Relaxed structures from a DFT study of Br on Se's site in As2Se3 (P21/c)

They can include metastable forms and reference structures, such as a clean host or a free molecule. Learned potentials proposed many of the starting structures, and made any amorphous part.

A periodic cell (As48BrSe71, atomic moments summing to 0.5 μB), relaxed in r2SCAN+rVV10:
120
Lattice="0.1042 9.9959 12.0943 -0.1042 9.9959 -12.0943 -12.9675 9.9959 -0.0064" pbc="T T T"
Se -2.418 12.021 -10.641
Se -6.455 15.886 -10.25
As -11.373 17.947 -9.216
As -3.83 13.007 -8.917
Se -4.402 10.895 -7.895
Br -0.304 10.61 -7.635
Se -12.76 16.872 -7.515
Se -8.437 16.975 -7.515
Se -2.21 13.78 -7.269
Se -6.591 13.787 -7.243
As -5.945 11.74 -6.191
As -10.329 21.717 -6.205
As -1.812 11.787 -6.055
As -2.707 8.167 -5.906
As -11.405 18.166 -5.923
As -7.045 18.223 -5.929
Se -6.395 16.18 -4.864
Se -2.062 16.17 -4.868
Se -2.089 6.121 -4.833
Se -10.717 16.145 -4.849
Se -8.858 12.948 -4.603
Se -4.558 12.983 -4.583
Se -0.309 12.964 -4.553
Se -8.928 22.934 -4.603
Se -4.227 9.048 -4.201
Se -12.912 19.015 -4.199
Se -8.575 19.078 -4.233
Se -4.224 19.072 -4.205
As -4.835 6.947 -3.187
As -0.508 6.912 -3.174
As -9.141 16.97 -3.206
As -4.815 16.96 -3.202
As -0.492 16.96 -3.2
As -10.269 11.944 -2.878
As -5.972 11.96 -2.852
As -10.317 21.94 -2.859
As -5.969 21.942 -2.855
As -1.674 11.937 -2.793
Se -2.238 4.055 -1.877
Se -10.852 14.071 -1.909
Se -6.554 14.077 -1.854
Se -10.905 24.059 -1.86
Se -2.252 14.065 -1.819
Se -6.234 7.973 -1.467
Se -1.902 7.953 -1.458
Se -10.541 17.988 -1.486
Se -6.202 17.987 -1.475
Se -1.893 17.978 -1.473
Se -0.053 1.172 -1.186
Se -8.699 11.17 -1.201
Se -4.413 11.17 -1.177
Se -0.084 11.162 -1.153
Se -8.73 21.171 -1.198
Se -4.398 21.161 -1.184
As -12.381 13.244 -0.186
As -3.736 3.223 -0.144
As -8.087 13.224 -0.141
As -3.774 13.216 -0.106
As -12.394 23.212 -0.12
As -8.075 23.222 -0.146
As -4.834 6.742 0.129
As -0.506 6.731 0.143
As -4.814 16.744 0.121
As -9.106 16.795 0.096
As -0.497 16.753 0.127
As -9.155 26.737 0.125
Se -8.525 8.787 1.197
Se -4.195 8.793 1.185
Se -12.823 18.776 1.183
Se -8.45 18.827 1.179
Se -4.152 18.776 1.198
Se -12.824 28.779 1.216
Se -6.695 12 1.468
Se -2.371 11.98 1.481
Se -10.998 12.102 1.471
Se -10.985 21.981 1.467
Se -6.664 22.007 1.451
Se -10.624 15.898 1.797
Se -6.334 15.89 1.833
Se -2.016 15.858 1.825
Se -10.664 25.856 1.835
Se -2.044 5.901 1.852
As -11.227 17.997 2.83
As -6.903 18.003 2.85
As -6.941 8 2.852
As -2.621 8.018 2.852
As -2.595 17.953 2.868
As -12.305 13.405 3.033
As -8.1 13.015 3.193
As -3.768 12.995 3.209
As -12.388 22.986 3.199
As -8.068 23.004 3.186
Se -8.7 10.893 4.183
Se -4.364 10.879 4.202
Se -0.013 10.871 4.194
Se -8.632 20.877 4.177
Se -4.015 6.996 4.579
Se -4.012 16.943 4.585
Se -12.637 17.009 4.564
Se -8.325 16.988 4.565
Se -10.833 13.815 4.844
Se -6.527 13.777 4.87
Se -2.184 13.763 4.87
Se -10.817 23.758 4.87
As -5.877 11.726 5.919
As -1.53 11.711 5.914
As -10.149 21.705 5.902
As -2.612 8.222 6.17
As -11.246 18.228 6.169
As -6.929 18.209 6.172
Se -10.604 16.178 7.227
Se -6.3 16.16 7.234
Se -4.463 12.949 7.508
Se -0.13 12.939 7.508
Se -12.77 19.075 7.883
Se -8.442 19.071 7.89
As -9.04 16.96 8.899
As -1.53 11.928 9.237
Se -6.454 14.066 10.231
Se -10.446 17.975 10.623

A periodic cell (As24BrSe35, charge -1), relaxed in r2SCAN+rVV10:
60
Lattice="0 9.9959 0 0.1042 0 12.0943 12.9675 0 0.0064" pbc="T T T"
As 3.84 6.607 0.135
As 12.452 6.695 0.122
As 8.161 6.759 0.143
Se 0.278 8.725 1.1
Se 4.438 8.709 1.142
Se 8.804 8.843 1.142
Se 2.046 2.042 1.423
Se 6.136 1.944 1.507
Se 10.522 2.184 1.568
Se 2.316 5.73 1.822
Se 6.68 5.908 1.885
Se 10.931 5.969 1.886
As 1.789 7.867 2.799
As 6.033 8.035 2.829
As 10.399 8.139 2.819
As 4.708 2.942 3.207
As 8.952 3.103 3.22
As 12.993 2.675 3.916
Br 0.348 0.299 4.143
Se 4.232 0.819 4.244
Se 8.574 0.964 4.25
Se 0.348 6.901 4.551
Se 4.673 6.995 4.574
Se 8.937 7.262 4.562
Se 6.291 3.772 4.878
Se 1.967 3.617 4.973
Se 10.235 4.197 4.957
As 11.436 2.289 5.852
As 2.802 1.642 6.036
As 7.024 1.762 5.959
As 1.77 8.104 6.178
As 6.049 8.233 6.193
As 10.393 8.354 6.217
Se 2.409 6.052 7.217
Se 6.777 6.174 7.187
Se 11.008 6.25 7.209
Se 4.233 2.916 7.526
Se 8.367 3.02 7.566
Se 12.746 3.239 7.632
Se 0.299 9.032 7.895
Se 4.513 8.991 7.919
Se 8.849 9.118 7.941
As 3.972 6.837 8.892
As 12.603 6.939 8.898
As 8.289 6.966 8.904
As 2.754 1.947 9.241
As 6.992 1.964 9.304
As 11.334 2.1 9.285
Se 2.29 4.07 10.248
Se 6.367 4.046 10.316
Se 10.687 4.173 10.338
Se 2.548 7.822 10.607
Se 6.841 7.941 10.617
Se 11.218 7.985 10.611
Se 4.324 1.056 10.845
Se 12.912 1.293 10.92
Se 8.62 1.223 10.956
As 4.754 3.093 12.002
As 9.168 3.289 12.018
As 0.775 3.252 12.09

A periodic cell (As48BrSe71, charge -1), relaxed in r2SCAN+rVV10:
120
Lattice="0.1042 9.9959 12.0943 -0.1042 9.9959 -12.0943 -12.9675 9.9959 -0.0064" pbc="T T T"
Se -2.57 12.112 -10.567
Se -6.41 15.929 -10.253
As -11.293 17.853 -9.319
As -4.11 13.07 -8.897
As -0.096 12.709 -8.223
Br -12.684 20.306 -8.026
Se -4.541 10.936 -7.868
Se -12.708 16.876 -7.556
Se -8.409 17.01 -7.537
Se -6.759 13.778 -7.232
Se -2.77 14.173 -7.203
As -1.632 12.245 -6.271
As -6.064 11.749 -6.145
As -10.361 21.709 -6.049
As -2.667 8.291 -5.936
As -11.318 18.135 -5.949
As -7.052 18.267 -5.919
Se -2.078 6.22 -4.881
Se -10.712 16.101 -4.852
Se -6.38 16.209 -4.891
Se -2.117 16.259 -4.892
Se -8.978 12.93 -4.613
Se -4.723 13.027 -4.547
Se -0.362 13.23 -4.473
Se -8.951 22.973 -4.518
Se -4.202 9.133 -4.228
Se -8.583 19.049 -4.185
Se -12.822 19.051 -4.248
Se -4.245 19.135 -4.167
As -4.773 7.01 -3.227
As -0.484 6.968 -3.215
As -9.134 16.911 -3.198
As -4.824 16.994 -3.206
As -0.502 16.99 -3.237
As -1.814 12.087 -2.876
As -10.404 11.968 -2.847
As -6.136 12.009 -2.815
As -10.404 21.973 -2.816
As -6.051 21.957 -2.816
Se -10.905 14.106 -1.885
Se -2.358 4.124 -1.847
Se -6.727 14.093 -1.79
Se -2.422 14.152 -1.79
Se -10.977 24.083 -1.81
Se -6.214 7.992 -1.505
Se -1.885 8.009 -1.501
Se -10.549 17.918 -1.472
Se -6.242 17.982 -1.472
Se -1.882 17.976 -1.487
Se -8.774 11.116 -1.267
Se -4.513 11.208 -1.189
Se -0.241 11.219 -1.231
Se -8.845 21.161 -1.155
Se -0.128 1.267 -1.118
Se -4.469 21.211 -1.147
As -3.842 3.294 -0.113
As -8.336 13.151 -0.103
As -3.928 13.247 -0.093
As -12.526 23.221 -0.12
As -8.18 23.205 -0.101
As -12.339 13.283 0.008
As -4.81 6.784 0.106
As -0.519 6.759 0.111
As -9.175 16.67 0.141
As -4.826 16.75 0.109
As -0.501 16.67 0.069
As -9.115 26.69 0.07
Se -8.558 8.773 1.144
Se -4.186 8.858 1.132
Se -12.793 18.816 1.133
Se -12.755 28.684 1.11
Se -8.52 18.741 1.163
Se -4.158 18.796 1.164
Se -10.946 12.118 1.441
Se -6.874 11.992 1.512
Se -2.488 12.031 1.489
Se -11.155 21.96 1.473
Se -6.779 21.957 1.474
Se -10.617 25.741 1.749
Se -6.311 15.89 1.844
Se -2.022 15.881 1.819
Se -2.015 5.975 1.86
Se -10.695 15.875 1.876
As -6.949 8.053 2.805
As -2.6 8.125 2.807
As -11.251 18.02 2.825
As -6.917 18.007 2.824
As -2.558 18.013 2.809
As -8.249 13.011 3.245
As -3.879 13.039 3.23
As -12.524 22.998 3.214
As -8.21 22.954 3.194
Se -4.458 10.922 4.218
Se -0.178 10.902 4.224
Se -8.787 20.834 4.18
Se -8.772 10.9 4.289
Se -4.068 7.225 4.546
Se -12.689 17.043 4.556
Se -8.317 17.002 4.556
Se -3.969 17.053 4.557
Se -6.616 13.808 4.88
Se -2.291 13.826 4.886
Se -10.913 23.75 4.857
Se -11.059 13.695 4.959
As -5.968 11.768 5.945
As -10.278 21.695 5.915
As -1.652 11.783 5.967
As -11.263 18.247 6.144
As -6.917 18.239 6.149
As -2.632 8.348 6.181
Se -10.614 16.182 7.175
Se -6.225 16.196 7.195
Se -0.224 12.995 7.543
Se -4.568 12.994 7.552
Se -12.731 19.11 7.894
Se -8.43 19.063 7.875
As -9.02 16.931 8.836
As -1.598 11.985 9.314
Se -6.592 14.071 10.259
Se -10.432 17.904 10.574

A periodic cell (As24BrSe35, charge -1), relaxed in r2SCAN+rVV10:
60
Lattice="0 9.9959 0 0.1042 0 12.0943 12.9675 0 0.0064" pbc="T T T"
As 3.74 6.805 0.078
As 8.114 6.818 0.128
As 12.419 6.775 0.153
Se 0.143 8.78 1.241
Se 4.42 8.832 1.18
Se 8.763 8.855 1.206
Se 1.962 2.147 1.494
Se 6.256 2.064 1.455
Se 10.64 2.091 1.486
Se 2.163 5.711 1.767
Se 6.589 5.924 1.81
Se 10.864 5.913 1.841
As 5.986 8.034 2.813
As 1.676 7.806 2.858
As 10.327 8.025 2.863
As 0.646 3.449 3.092
As 4.832 3.081 3.179
As 9.213 3.06 3.209
Se 4.277 0.921 4.147
Se 8.615 0.941 4.2
Br 12.741 0.579 4.521
Se 4.609 6.99 4.549
Se 0.243 6.897 4.604
Se 8.926 7.013 4.589
Se 2.187 3.824 4.821
Se 6.423 3.827 4.86
Se 10.826 3.809 4.862
As 2.786 1.701 5.89
As 7.061 1.77 5.903
As 11.235 1.797 6.049
As 5.976 8.271 6.134
As 1.641 8.195 6.16
As 10.372 8.196 6.189
Se 6.64 6.243 7.23
Se 2.297 6.16 7.263
Se 10.973 6.15 7.283
Se 4.204 2.96 7.454
Se 8.463 2.996 7.516
Se 12.769 2.956 7.538
Se 4.414 9.133 7.777
Se 0.144 9.052 7.888
Se 8.841 9.082 7.877
As 3.858 7.016 8.896
As 8.204 7.005 8.91
As 12.558 6.951 8.939
As 2.791 2.01 9.192
As 7.062 1.973 9.253
As 11.43 1.952 9.328
Se 2.246 4.152 10.137
Se 6.495 4.105 10.225
Se 10.798 4.092 10.255
Se 2.455 8.026 10.598
Se 6.816 8.04 10.619
Se 11.153 8.016 10.638
Se 4.336 1.202 10.88
Se 8.625 1.201 10.934
Se 13.041 1.245 10.964
As 4.95 3.262 11.934
As 0.756 3.331 11.952
As 9.297 3.253 11.976

A periodic cell (As24BrSe35, charge +1), relaxed in HSE06:
60
Lattice="0 9.9959 0 0.1042 0 12.0943 12.9675 0 0.0064" pbc="T T T"
As 3.769 6.729 0.159
As 12.42 6.716 0.174
As 8.109 6.758 0.166
Se 0.104 8.758 1.181
Se 4.4 8.779 1.181
Se 8.756 8.802 1.19
Se 2.046 2.042 1.418
Se 6.274 2.073 1.452
Se 10.521 2.07 1.475
Se 2.25 5.91 1.871
Se 6.58 5.948 1.866
Se 10.868 5.939 1.885
As 5.982 8.051 2.846
As 1.659 8.011 2.862
As 10.317 8.057 2.865
As 0.623 2.965 3.125
As 4.892 3.091 3.176
As 9.116 3.082 3.153
Br 12.935 0.877 4.136
Se 4.384 0.967 4.179
Se 8.57 0.977 4.163
Se 0.269 7.026 4.589
Se 4.619 7.062 4.592
Se 8.917 7.111 4.601
Se 6.447 3.869 4.849
Se 10.747 3.88 4.784
Se 2.088 3.732 4.855
As 7.056 1.798 5.85
As 2.844 1.719 5.885
As 10.789 2.062 6.24
As 1.661 8.199 6.208
As 5.999 8.25 6.208
As 10.339 8.253 6.215
Se 2.328 6.159 7.227
Se 6.676 6.22 7.245
Se 10.965 6.194 7.229
Se 4.185 2.946 7.487
Se 8.544 3.015 7.452
Se 12.509 3.019 7.577
Se 0.161 9.019 7.923
Se 4.461 9.03 7.91
Se 8.826 9.074 7.925
As 3.883 6.923 8.9
As 12.536 6.915 8.908
As 8.231 6.973 8.919
As 2.845 1.911 9.22
As 7.141 1.908 9.239
As 11.349 1.892 9.397
Se 2.227 4.011 10.203
Se 6.573 4.045 10.173
Se 10.781 4.026 10.309
Se 2.49 7.905 10.627
Se 6.825 7.938 10.639
Se 11.159 7.911 10.641
Se 4.454 1.182 10.855
Se 13.027 1.16 10.931
Se 8.626 1.18 10.953
As 0.72 3.219 11.918
As 5.04 3.25 11.886
As 9.222 3.257 11.98

A periodic cell (As24BrSe35, net moment 1 μB), relaxed in HSE06:
60
Lattice="0 9.9959 0 0.1042 0 12.0943 12.9675 0 0.0064" pbc="T T T"
As 3.774 6.831 0.112
As 8.073 6.787 0.147
As 12.384 6.763 0.161
Se 0.071 8.781 1.224
Se 4.388 8.85 1.205
Se 8.719 8.813 1.212
Se 6.28 2.089 1.453
Se 10.615 2.083 1.469
Se 2.014 2.178 1.457
Se 2.252 5.914 1.78
Se 10.835 5.933 1.842
Se 6.531 5.965 1.831
As 1.631 7.96 2.865
As 10.275 8.021 2.873
As 5.955 8.055 2.85
As 0.702 3.418 3.043
As 4.903 3.078 3.189
As 9.241 3.064 3.201
Se 4.331 0.958 4.16
Se 8.653 0.963 4.2
Br 12.749 0.654 4.525
Se 0.265 6.915 4.58
Se 4.59 7.04 4.579
Se 8.893 7.024 4.597
Se 10.867 3.785 4.836
Se 2.166 3.815 4.853
Se 6.467 3.822 4.862
As 2.803 1.735 5.859
As 7.115 1.778 5.891
As 11.235 1.794 6.047
As 1.598 8.181 6.183
As 5.966 8.24 6.189
As 10.307 8.184 6.209
Se 6.605 6.208 7.248
Se 10.926 6.145 7.267
Se 2.282 6.172 7.258
Se 4.184 2.922 7.469
Se 12.761 2.927 7.541
Se 8.501 2.968 7.512
Se 0.087 9.012 7.888
Se 8.791 9.05 7.895
Se 4.418 9.074 7.855
As 12.493 6.924 8.922
As 3.843 6.988 8.892
As 8.172 6.967 8.907
As 2.815 1.945 9.214
As 7.122 1.958 9.246
As 11.441 1.921 9.313
Se 2.231 4.064 10.168
Se 6.538 4.065 10.225
Se 10.839 4.039 10.254
Se 2.464 7.995 10.611
Se 6.806 7.991 10.627
Se 11.117 7.954 10.636
Se 4.385 1.208 10.882
Se 8.669 1.2 10.924
Se 13.046 1.198 10.945
As 0.724 3.275 11.901
As 4.996 3.26 11.921
As 9.313 3.246 11.959

A periodic cell (As24BrSe35, charge -1), relaxed in HSE06:
60
Lattice="0 9.9959 0 0.1042 0 12.0943 12.9675 0 0.0064" pbc="T T T"
As 3.781 6.694 0.153
As 8.159 6.83 0.151
As 12.435 6.767 0.152
Se 4.354 8.741 1.227
Se 0.18 8.758 1.233
Se 8.774 8.881 1.187
Se 6.263 1.946 1.497
Se 10.547 2.227 1.514
Se 1.406 2.077 1.728
Se 2.224 5.766 1.754
Se 6.646 5.971 1.843
Se 10.881 6.011 1.849
As 5.99 8.046 2.846
As 10.36 8.136 2.841
As 1.692 7.84 2.895
As 4.829 2.908 3.215
As 8.989 3.165 3.167
As 0.382 3.488 3.485
Se 8.601 1.019 4.19
Se 4.341 0.826 4.28
Br 0.62 0.154 4.451
Se 0.356 6.74 4.611
Se 4.691 6.988 4.597
Se 8.922 7.258 4.581
Se 2.263 3.749 4.927
Se 6.335 3.785 4.888
Se 10.338 4.175 4.852
As 11.805 2.273 5.212
As 7.066 1.753 5.902
As 2.777 1.656 5.97
As 1.727 8.021 6.18
As 6.027 8.221 6.219
As 10.412 8.295 6.208
Se 6.749 6.196 7.247
Se 10.956 6.214 7.246
Se 12.857 3.062 7.323
Se 2.363 6.01 7.33
Se 8.43 2.95 7.535
Se 4.18 2.876 7.603
Se 0.236 8.965 7.856
Se 4.47 8.987 7.899
Se 8.87 9.098 7.909
As 3.912 6.883 8.922
As 12.566 6.917 8.908
As 8.285 7.002 8.916
As 11.414 2.011 9.028
As 2.748 1.933 9.315
As 7.069 1.935 9.267
Se 10.781 4.082 10.095
Se 6.424 4.007 10.292
Se 2.185 4.006 10.393
Se 2.516 7.892 10.628
Se 6.865 7.993 10.621
Se 11.205 7.981 10.61
Se 12.862 1.244 10.83
Se 8.695 1.219 10.896
Se 4.287 1.111 10.977
As 9.312 3.294 11.864
As 4.948 3.141 12.012
As 0.472 3.264 11.978

A periodic cell (As24BrSe35, charge +1), relaxed in DD-RSH-CAM:
60
Lattice="0 9.9959 0 0.1042 0 12.0943 12.9675 0 0.0064" pbc="T T T"
As 3.769 6.731 0.16
As 12.42 6.719 0.175
As 8.109 6.76 0.167
Se 0.104 8.759 1.183
Se 4.4 8.78 1.183
Se 8.755 8.803 1.191
Se 2.044 2.04 1.418
Se 6.272 2.072 1.451
Se 10.52 2.068 1.474
Se 2.25 5.912 1.872
Se 10.868 5.942 1.886
Se 6.581 5.95 1.867
As 5.981 8.052 2.847
As 1.658 8.012 2.863
As 10.315 8.059 2.866
As 0.623 2.965 3.125
As 4.892 3.092 3.175
As 9.118 3.082 3.153
Br 12.936 0.881 4.134
Se 4.384 0.968 4.18
Se 8.57 0.979 4.164
Se 0.27 7.025 4.589
Se 4.62 7.061 4.593
Se 8.918 7.11 4.602
Se 6.447 3.87 4.847
Se 10.749 3.881 4.783
Se 2.087 3.732 4.854
As 7.054 1.8 5.848
As 2.843 1.72 5.884
As 10.79 2.063 6.239
As 1.662 8.197 6.21
As 5.999 8.248 6.209
As 10.339 8.251 6.216
Se 2.328 6.158 7.228
Se 6.676 6.219 7.246
Se 10.965 6.192 7.23
Se 4.183 2.947 7.486
Se 8.543 3.015 7.452
Se 12.51 3.022 7.576
Se 0.162 9.016 7.924
Se 4.461 9.029 7.91
Se 8.827 9.072 7.926
As 3.882 6.922 8.9
As 12.535 6.914 8.908
As 8.229 6.972 8.92
As 2.846 1.91 9.22
As 7.142 1.907 9.239
As 11.352 1.892 9.395
Se 2.226 4.008 10.203
Se 6.573 4.043 10.173
Se 10.781 4.024 10.308
Se 2.491 7.907 10.627
Se 6.826 7.94 10.64
Se 11.16 7.912 10.641
Se 4.454 1.18 10.854
Se 13.027 1.158 10.928
Se 8.627 1.178 10.95
As 0.72 3.217 11.916
As 5.039 3.248 11.885
As 9.223 3.255 11.979

A periodic cell (As24BrSe35, net moment 1 μB), relaxed in DD-RSH-CAM:
60
Lattice="0 9.9959 0 0.1042 0 12.0943 12.9675 0 0.0064" pbc="T T T"
As 3.774 6.834 0.113
As 8.073 6.79 0.148
As 12.383 6.765 0.162
Se 0.07 8.782 1.226
Se 8.718 8.814 1.214
Se 4.389 8.851 1.206
Se 6.279 2.088 1.452
Se 10.614 2.082 1.468
Se 2.011 2.178 1.458
Se 2.251 5.915 1.779
Se 10.835 5.935 1.842
Se 6.531 5.967 1.831
As 1.629 7.959 2.865
As 10.273 8.022 2.874
As 5.954 8.056 2.851
As 0.701 3.422 3.042
As 4.904 3.079 3.189
As 9.244 3.064 3.201
Se 4.332 0.96 4.16
Se 8.654 0.965 4.2
Br 12.752 0.657 4.53
Se 0.266 6.915 4.581
Se 4.591 7.039 4.579
Se 8.894 7.022 4.598
Se 10.869 3.785 4.835
Se 2.164 3.814 4.853
Se 6.467 3.824 4.861
As 2.804 1.735 5.859
As 7.115 1.78 5.889
As 11.237 1.794 6.046
As 1.599 8.179 6.184
As 5.966 8.238 6.189
As 10.307 8.182 6.211
Se 6.604 6.207 7.25
Se 10.926 6.144 7.268
Se 2.281 6.171 7.26
Se 4.182 2.924 7.468
Se 12.761 2.927 7.539
Se 8.5 2.969 7.511
Se 0.087 9.01 7.888
Se 8.791 9.048 7.896
Se 4.417 9.072 7.854
As 12.492 6.924 8.922
As 3.842 6.988 8.893
As 8.171 6.967 8.908
As 2.817 1.944 9.213
As 7.124 1.957 9.245
As 11.444 1.921 9.311
Se 2.23 4.061 10.168
Se 6.538 4.063 10.225
Se 10.84 4.037 10.253
Se 2.465 7.997 10.611
Se 6.807 7.993 10.627
Se 11.118 7.956 10.636
Se 4.385 1.207 10.881
Se 8.67 1.198 10.923
Se 13.046 1.196 10.943
As 0.723 3.273 11.9
As 4.996 3.258 11.92
As 9.313 3.244 11.957

A periodic cell (As24BrSe35, charge -1), relaxed in DD-RSH-CAM:
60
Lattice="0 9.9959 0 0.1042 0 12.0943 12.9675 0 0.0064" pbc="T T T"
As 3.781 6.697 0.154
As 8.159 6.832 0.152
As 12.435 6.769 0.153
Se 4.355 8.742 1.228
Se 0.18 8.76 1.234
Se 8.773 8.882 1.188
Se 6.261 1.944 1.497
Se 10.545 2.226 1.513
Se 1.407 2.076 1.726
Se 2.223 5.77 1.754
Se 6.647 5.973 1.843
Se 10.881 6.014 1.849
As 5.989 8.046 2.847
As 10.357 8.137 2.842
As 1.692 7.842 2.895
As 4.829 2.909 3.215
As 8.989 3.166 3.167
As 0.386 3.487 3.483
Se 8.599 1.021 4.189
Se 4.341 0.828 4.28
Br 0.621 0.155 4.454
Se 0.358 6.741 4.611
Se 4.693 6.987 4.597
Se 8.923 7.256 4.582
Se 2.263 3.749 4.927
Se 6.335 3.787 4.887
Se 10.339 4.175 4.851
As 11.803 2.272 5.213
As 7.066 1.754 5.901
As 2.778 1.657 5.971
As 1.726 8.02 6.181
As 6.027 8.219 6.22
As 10.412 8.293 6.209
Se 6.75 6.195 7.248
Se 10.955 6.213 7.247
Se 12.857 3.062 7.323
Se 2.362 6.01 7.33
Se 8.429 2.951 7.534
Se 4.18 2.878 7.602
Se 0.236 8.964 7.856
Se 4.471 8.985 7.899
Se 8.871 9.097 7.909
As 3.91 6.883 8.922
As 12.564 6.917 8.908
As 8.284 7.001 8.917
As 11.415 2.01 9.028
As 2.75 1.933 9.315
As 7.07 1.935 9.265
Se 10.78 4.08 10.094
Se 6.423 4.005 10.291
Se 2.185 4.004 10.393
Se 2.517 7.893 10.628
Se 6.867 7.994 10.621
Se 11.207 7.983 10.611
Se 12.863 1.242 10.828
Se 8.695 1.218 10.894
Se 4.288 1.109 10.975
As 9.311 3.292 11.862
As 4.947 3.139 12.011
As 0.472 3.261 11.977
